Relaxed structures: NbReS2Se2

Biaxial strain was applied to NbReS2Se2 in the (0001) plane. Positive strain is tensile. Indices refer to the conventional cell of the ordered crystal (R3m). The atoms and the rest of the lattice relaxed, so that the only stress is the imposed one.

NbReS2Se2 (R3m), +1% biaxial strain in the (0001) plane, relaxed in PBE+D3(BJ) (VASP):
{"group": "R3m", "cell": {"a": 3.351, "c": 34.937}, "sites": [["Nb", "3a", 0, 0, 0.0044], ["Re", "3a", 0, 0, 0.4961], ["S", "3a", 0, 0, 0.1222], ["S", "3a", 0, 0, 0.7147], ["Se", "3a", 0, 0, 0.2094], ["Se", "3a", 0, 0, 0.6219]]}

NbReS2Se2 (R3m), +2% biaxial strain in the (0001) plane, relaxed in PBE+D3(BJ) (VASP):
{"group": "R3m", "cell": {"a": 3.385, "c": 34.881}, "sites": [["Nb", "3a", 0, 0, 0.9956], ["Re", "3a", 0, 0, 0.5038], ["S", "3a", 0, 0, 0.2857], ["S", "3a", 0, 0, 0.8774], ["Se", "3a", 0, 0, 0.3779], ["Se", "3a", 0, 0, 0.7909]]}

NbReS2Se2 (R3m), +3% biaxial strain in the (0001) plane, relaxed in PBE+D3(BJ) (VASP):
{"group": "R3m", "cell": {"a": 3.418, "c": 34.804}, "sites": [["Nb", "3a", 0, 0, 0.9957], ["Re", "3a", 0, 0, 0.5037], ["S", "3a", 0, 0, 0.2861], ["S", "3a", 0, 0, 0.877], ["Se", "3a", 0, 0, 0.3778], ["Se", "3a", 0, 0, 0.7911]]}

NbReS2Se2 (R3m), +3% biaxial strain in the (0001) plane, other dimensions held, relaxed in PBE+D3(BJ) (VASP):
{"group": "R3m", "cell": {"a": 3.418, "c": 35.015}, "sites": [["Nb", "3a", 0, 0, 0.9957], ["Re", "3a", 0, 0, 0.5037], ["S", "3a", 0, 0, 0.2863], ["S", "3a", 0, 0, 0.8767], ["Se", "3a", 0, 0, 0.3775], ["Se", "3a", 0, 0, 0.7914]]}
